Relaxed structures: MgCd3STe3

Films of MgCd3STe3 with (11-20) faces were cut to different thicknesses. Each has the bulk's composition, and bare surfaces. Indices refer to the conventional cell of the ordered crystal (R3m). The in-plane lattice was held at the bulk's, and all atoms relaxed.

MgCd3STe3 (R3m), relaxed in HSE06:
{"group": "R3m", "cell": {"a": 4.502, "c": 44.194}, "sites": [["Cd", "3a", 0, 0, 0.2445], ["Cd", "3a", 0, 0, 0.5056], ["Cd", "3a", 0, 0, 0.7509], ["Mg", "3a", 0, 0, 0.9984], ["S", "3a", 0, 0, 0.187], ["Te", "3a", 0, 0, 0.4414], ["Te", "3a", 0, 0, 0.6869], ["Te", "3a", 0, 0, 0.9352]]}

The (11-20) surface of MgCd3STe3 (R3m), 4.5 Å film, relaxed in HSE06:
16
Lattice="14.9589 0.0007 0 -1.3551 7.6786 0 0 0 15.2303" pbc="T T F"
Te 11.626 3.792 6.145
Te 0.738 1.596 6.185
Te 3.579 7.262 6.165
S 7.622 5.533 6.693
Cd 3.324 1.596 7.222
Mg 14.131 3.574 7.275
Cd 6.117 7.429 7.272
Cd 10.003 5.694 7.373
Cd 10.68 1.855 7.858
Cd 6.795 3.589 7.958
Cd 2.646 5.435 8.009
Mg 13.453 7.413 7.956
S 8.299 1.694 8.537
Te 0.06 5.435 9.045
Te 4.256 3.423 9.065
Te 10.948 7.631 9.085

The (11-20) surface of MgCd3STe3 (R3m), 4.5 Å film, relaxed in PBEsol:
16
Lattice="14.8211 0.0011 0 -1.3424 7.6065 0 0 0 15.2303" pbc="T T F"
Te 0.746 1.553 6.15
Te 11.52 3.814 6.151
Te 3.551 7.186 6.172
S 7.552 5.494 6.675
Cd 3.289 1.567 7.235
Mg 13.996 3.473 7.334
Cd 6.06 7.369 7.29
Cd 9.899 5.681 7.402
Cd 10.57 1.878 7.828
Cd 6.731 3.566 7.94
Mg 13.325 7.276 7.896
Cd 2.617 5.37 7.996
S 8.223 1.691 8.555
Te 12.192 0.01 9.079
Te 4.222 3.382 9.059
Te 0.075 5.356 9.081

The (11-20) surface of MgCd3STe3 (R3m), 4.5 Å film, relaxed in r2SCAN:
16
Lattice="14.9365 -0.0026 0 -1.3548 7.6767 0 0 0 15.2303" pbc="T T F"
Te 11.603 3.79 6.137
Te 0.741 1.599 6.185
Te 3.576 7.263 6.155
S 7.608 5.534 6.681
Cd 3.322 1.59 7.236
Mg 14.106 3.567 7.279
Cd 6.105 7.425 7.285
Cd 9.984 5.684 7.385
Cd 10.661 1.846 7.845
Cd 6.782 3.586 7.945
Cd 2.645 5.428 7.994
Mg 13.429 7.406 7.951
S 8.285 1.696 8.549
Te 0.064 5.437 9.045
Te 4.253 3.425 9.075
Te 10.926 7.628 9.093

The (11-20) surface of MgCd3STe3 (R3m), 6.7 Å film, relaxed in HSE06:
24
Lattice="14.9589 0.0007 0 -1.3551 7.6786 0 0 0 17.4606" pbc="T T F"
Te 11.446 3.338 6.214
Te 3.576 7.182 6.229
Te 0.634 1.416 6.254
S 7.511 5.419 6.634
Cd 3.32 1.663 6.849
Mg 14.097 3.621 6.853
Cd 9.96 5.546 6.9
Cd 6.206 7.499 7.057
Mg 0.093 0.228 8.73
S 8.24 1.626 8.73
Cd 10.79 2.169 8.73
Te 4.25 3.499 8.73
Cd 7.053 4.01 8.73
Te 0.058 5.422 8.73
Cd 2.899 6.011 8.73
Te 10.931 7.417 8.73
Cd 6.206 7.499 10.403
Cd 3.32 1.663 10.612
Mg 14.097 3.621 10.608
Cd 9.96 5.546 10.561
S 7.511 5.419 10.826
Te 0.634 1.416 11.207
Te 11.446 3.338 11.246
Te 3.576 7.182 11.232

The (11-20) surface of MgCd3STe3 (R3m), 6.7 Å film, relaxed in PBEsol:
24
Lattice="14.8211 0.0011 0 -1.3424 7.6065 0 0 0 17.4606" pbc="T T F"
Te 0.639 1.384 6.238
Te 11.313 3.296 6.22
Te 3.546 7.111 6.24
S 7.428 5.358 6.633
Cd 3.288 1.636 6.904
Mg 13.962 3.578 6.876
Cd 9.856 5.483 6.962
Cd 6.142 7.419 7.114
Mg 0.117 0.249 8.73
S 8.17 1.634 8.73
Cd 10.694 2.178 8.73
Te 4.222 3.487 8.73
Cd 7.001 3.982 8.73
Te 0.087 5.381 8.73
Cd 2.889 5.982 8.73
Te 10.832 7.372 8.73
Cd 6.142 7.419 10.346
Cd 9.856 5.483 10.499
Cd 3.288 1.636 10.557
Mg 13.962 3.578 10.585
S 7.428 5.358 10.827
Te 0.639 1.384 11.223
Te 11.313 3.296 11.241
Te 3.546 7.111 11.221

The (11-20) surface of MgCd3STe3 (R3m), 6.7 Å film, relaxed in r2SCAN:
24
Lattice="14.9365 -0.0026 0 -1.3548 7.6767 0 0 0 17.4606" pbc="T T F"
Te 11.423 3.334 6.204
Te 3.57 7.18 6.222
Te 0.632 1.41 6.251
S 7.492 5.412 6.627
Mg 14.076 3.615 6.849
Cd 3.312 1.654 6.873
Cd 9.94 5.533 6.924
Cd 6.192 7.488 7.083
Mg 0.095 0.222 8.73
S 8.232 1.637 8.73
Cd 10.778 2.19 8.73
Te 4.249 3.508 8.73
Cd 7.052 4.01 8.73
Te 0.062 5.416 8.73
Cd 2.902 6.027 8.73
Te 10.908 7.424 8.73
Cd 6.192 7.488 10.378
Cd 9.94 5.533 10.537
Cd 3.312 1.654 10.588
Mg 14.076 3.615 10.612
S 7.492 5.412 10.833
Te 0.632 1.41 11.21
Te 3.57 7.18 11.239
Te 11.423 3.334 11.257

The (11-20) surface of MgCd3STe3 (R3m), 8.9 Å film, relaxed in HSE06:
32
Lattice="14.9589 0.0007 0 -1.3551 7.6786 0 0 0 19.691" pbc="T T F"
Te 11.423 3.366 6.089
Te 3.616 7.214 6.12
Te 0.656 1.424 6.185
S 7.509 5.422 6.725
Mg 14.03 3.525 6.945
Cd 3.319 1.599 6.952
Cd 9.962 5.5 7.042
Cd 6.146 7.454 7.242
Cd 2.822 5.861 8.443
Cd 10.729 2.068 8.483
Mg 0.051 0.144 8.553
Cd 7.034 3.932 8.69
Te 0.024 5.367 8.749
S 8.226 1.587 8.836
Te 4.231 3.43 8.836
Te 10.896 7.378 8.85
Te 11.573 3.539 10.841
Te 0.701 1.528 10.942
S 7.548 5.427 10.855
Te 3.553 7.269 10.855
Cd 7.712 0.093 11.001
Mg -0.627 3.984 11.138
Cd 3.5 2.022 11.248
Cd 10.052 5.907 11.208
Cd 6.824 3.615 12.449
Cd 10.64 1.661 12.649
Cd 2.641 5.439 12.739
Mg 13.353 7.364 12.746
S 8.186 1.583 12.966
Te -0.022 5.264 13.506
Te 4.293 3.374 13.571
Te 10.745 7.205 13.601

The (11-20) surface of MgCd3STe3 (R3m), 8.9 Å film, relaxed in PBEsol:
32
Lattice="14.8211 0.0011 0 -1.3424 7.6065 0 0 0 19.691" pbc="T T F"
Te 11.287 3.334 6.101
Te 3.593 7.152 6.142
Te 0.668 1.402 6.166
S 7.427 5.365 6.741
Cd 3.286 1.57 7.017
Mg 13.883 3.461 7.004
Cd 9.858 5.434 7.127
Cd 6.082 7.373 7.316
Cd 2.808 5.821 8.448
Mg 0.069 0.146 8.536
Cd 10.625 2.064 8.485
Cd 6.974 3.902 8.709
Te 0.046 5.314 8.774
S 8.151 1.588 8.862
Te 4.197 3.409 8.859
Te 10.794 7.329 8.881
Te 11.465 3.525 10.81
S 7.48 5.391 10.829
Te 3.526 7.213 10.832
Te 0.718 1.511 10.917
Cd 7.645 0.098 10.982
Cd 3.479 2.018 11.243
Mg -0.602 3.95 11.155
Cd 9.954 5.867 11.206
Cd 6.753 3.57 12.375
Cd 10.529 1.63 12.564
Cd 2.615 5.374 12.674
Mg 13.212 7.264 12.687
S 8.098 1.562 12.95
Te 4.265 3.348 13.549
Te -0.003 5.205 13.525
Te 10.616 7.138 13.59

The (11-20) surface of MgCd3STe3 (R3m), 8.9 Å film, relaxed in r2SCAN:
32
Lattice="14.9365 -0.0026 0 -1.3548 7.6767 0 0 0 19.691" pbc="T T F"
Te 11.397 3.365 6.075
Te 3.614 7.215 6.11
Te 0.658 1.418 6.185
S 7.49 5.414 6.722
Mg 14.006 3.516 6.939
Cd 3.313 1.585 6.981
Cd 9.941 5.482 7.074
Cd 6.129 7.439 7.275
Cd 2.822 5.869 8.435
Cd 10.713 2.079 8.475
Mg 0.054 0.143 8.557
Cd 7.031 3.932 8.696
Te 0.025 5.362 8.743
S 8.215 1.593 8.845
Te 4.228 3.436 8.844
Te 10.873 7.384 8.857
Te 11.551 3.545 10.834
S 7.537 5.431 10.846
Te 3.55 7.274 10.847
Te 0.702 1.524 10.948
Cd 7.708 0.093 10.995
Mg -0.623 3.981 11.134
Cd 10.035 5.918 11.216
Cd 3.499 2.031 11.256
Cd 6.806 3.601 12.416
Cd 10.619 1.644 12.616
Cd 2.636 5.423 12.71
Mg 13.329 7.354 12.752
S 8.168 1.576 12.969
Te -0.02 5.257 13.506
Te 4.292 3.377 13.581
Te 10.719 7.203 13.616

The (11-20) surface of MgCd3STe3 (R3m), 11.2 Å film, relaxed in HSE06:
40
Lattice="14.9589 0.0007 0 -1.3551 7.6786 0 0 0 21.9213" pbc="T T F"
Te 11.39 3.285 6.111
Te 0.628 1.377 6.16
Te 3.62 7.168 6.152
Cd 3.301 1.574 6.845
S 7.458 5.385 6.79
Mg 14.023 3.504 6.866
Cd 9.916 5.444 6.946
Cd 6.14 7.454 7.273
Cd 2.841 5.871 8.529
Mg 0.043 0.126 8.564
Cd 10.735 2.068 8.574
Te 4.241 3.422 8.689
Te 0.027 5.357 8.651
Te 10.891 7.356 8.689
Cd 7.034 3.954 8.832
S 8.221 1.586 8.879
Cd 7.742 0.109 10.961
Te 0.655 1.484 10.961
Cd 3.449 1.965 10.961
Te 11.519 3.456 10.961
Mg -0.668 3.954 10.961
S 7.539 5.405 10.961
Cd 10.06 5.884 10.961
Te 3.571 7.219 10.961
S 8.221 1.586 13.042
Cd 7.034 3.954 13.09
Te 4.241 3.422 13.232
Te 10.891 7.356 13.232
Cd 10.735 2.068 13.347
Te 0.027 5.357 13.27
Mg 0.043 0.126 13.357
Cd 2.841 5.871 13.393
Cd 6.14 7.454 14.648
Cd 9.916 5.444 14.975
Cd 3.301 1.574 15.077
Mg 14.023 3.504 15.055
S 7.458 5.385 15.131
Te 0.628 1.377 15.761
Te 11.39 3.285 15.81
Te 3.62 7.168 15.769

The (11-20) surface of MgCd3STe3 (R3m), 11.2 Å film, relaxed in PBEsol:
40
Lattice="14.8211 0.0011 0 -1.3424 7.6065 0 0 0 21.9213" pbc="T T F"
Te 11.249 3.243 6.138
Te 0.634 1.347 6.152
Te 3.6 7.1 6.188
S 7.365 5.326 6.818
Cd 3.266 1.539 6.917
Mg 13.877 3.445 6.919
Cd 9.805 5.375 7.034
Cd 6.077 7.377 7.361
Mg 0.059 0.132 8.565
Cd 10.632 2.068 8.597
Cd 2.838 5.829 8.551
Te 4.21 3.394 8.716
Te 0.057 5.311 8.66
Te 10.786 7.304 8.716
S 8.146 1.59 8.916
Cd 6.975 3.922 8.863
Cd 7.675 0.108 10.961
Te 0.656 1.467 10.961
Cd 3.418 1.948 10.961
Te 11.406 3.434 10.961
Mg -0.65 3.932 10.961
S 7.468 5.364 10.961
Cd 9.966 5.841 10.961
Te 3.545 7.156 10.961
S 8.146 1.59 13.006
Cd 6.975 3.922 13.059
Te 4.21 3.394 13.205
Te 10.786 7.304 13.206
Cd 10.632 2.068 13.324
Te 0.057 5.311 13.262
Mg 0.059 0.132 13.356
Cd 2.838 5.829 13.37
Cd 6.077 7.377 14.56
Cd 9.805 5.375 14.887
Cd 3.266 1.539 15.004
Mg 13.877 3.445 15.003
S 7.365 5.326 15.103
Te 3.6 7.1 15.733
Te 0.634 1.347 15.769
Te 11.249 3.243 15.783

The (11-20) surface of MgCd3STe3 (R3m), 11.2 Å film, relaxed in r2SCAN:
40
Lattice="14.9365 -0.0026 0 -1.3548 7.6767 0 0 0 21.9213" pbc="T T F"
Te 11.364 3.281 6.101
Te 3.618 7.164 6.146
Te 0.625 1.372 6.155
S 7.436 5.377 6.792
Cd 3.291 1.556 6.869
Mg 13.999 3.496 6.864
Cd 9.894 5.426 6.976
Cd 6.122 7.44 7.308
Cd 2.844 5.876 8.526
Mg 0.046 0.124 8.564
Cd 10.718 2.082 8.572
Te 0.03 5.354 8.647
Te 4.238 3.423 8.69
Te 10.869 7.361 8.69
Cd 7.029 3.951 8.841
S 8.21 1.594 8.888
Cd 7.74 0.108 10.961
Te 0.654 1.481 10.961
Cd 3.446 1.966 10.961
Te 11.5 3.462 10.961
Mg -0.66 3.955 10.961
S 7.525 5.409 10.961
Cd 10.044 5.891 10.961
Te 3.57 7.218 10.961
S 8.21 1.594 13.033
Cd 7.029 3.951 13.08
Te 4.238 3.423 13.231
Te 10.869 7.361 13.231
Cd 10.718 2.082 13.35
Te 0.03 5.354 13.274
Mg 0.046 0.124 13.358
Cd 2.844 5.876 13.395
Cd 6.122 7.44 14.614
Cd 9.894 5.426 14.945
Cd 3.291 1.556 15.053
Mg 13.999 3.496 15.058
S 7.436 5.377 15.13
Te 0.625 1.372 15.766
Te 11.364 3.281 15.82
Te 3.618 7.164 15.775
